Relaxed structures: MnCoFe2

Shear strain was applied to MnCoFe2 between [100] and [010]. The strain is the decrease of the right angle between them, in hundredths of a radian. Indices refer to the conventional cell of the ordered crystal (C2/m). On the hexagonal axes of the simpler crystal in which Mn and Co aren't told apart, [010] is of the type <11-20>. Only the atoms relaxed in the strained cells.

MnCoFe2 (C2/m), spin-polarized, relaxed in PBEsol (GPAW) (doubtful):
{"group": "C2/m", "cell": {"a": 8.123, "b": 2.43, "c": 4.236, "beta": 99.76}, "sites": [["Co", "2a", 0, 0, 0], ["Fe", "4i", 0.2498, 0, 0.7498], ["Mn", "2d", 0, 0.5, 0.5]]}

MnCoFe2 (C2/m), +1.12% shear strain between [100] and [010], spin-polarized, relaxed in PBEsol (GPAW) (doubtful):
{"group": "P-1", "cell": {"a": 2.43, "b": 4.226, "c": 4.236, "alpha": 99.35, "beta": 90.11, "gamma": 106.06}, "sites": [["Co", "1a", 0, 0, 0], ["Fe", "2i", 0.2499, 0.4997, 0.7498], ["Mn", "1f", 0.5, 0, 0.5]]}

MnCoFe2 (C2/m), +3.38% shear strain between [100] and [010], spin-polarized, relaxed in PBEsol (GPAW) (doubtful):
{"group": "P-1", "cell": {"a": 2.43, "b": 4.2, "c": 4.236, "alpha": 99.34, "beta": 90.33, "gamma": 104.87}, "sites": [["Co", "1a", 0, 0, 0], ["Fe", "2i", 0.25, 0.4996, 0.7499], ["Mn", "1f", 0.5, 0, 0.5]]}
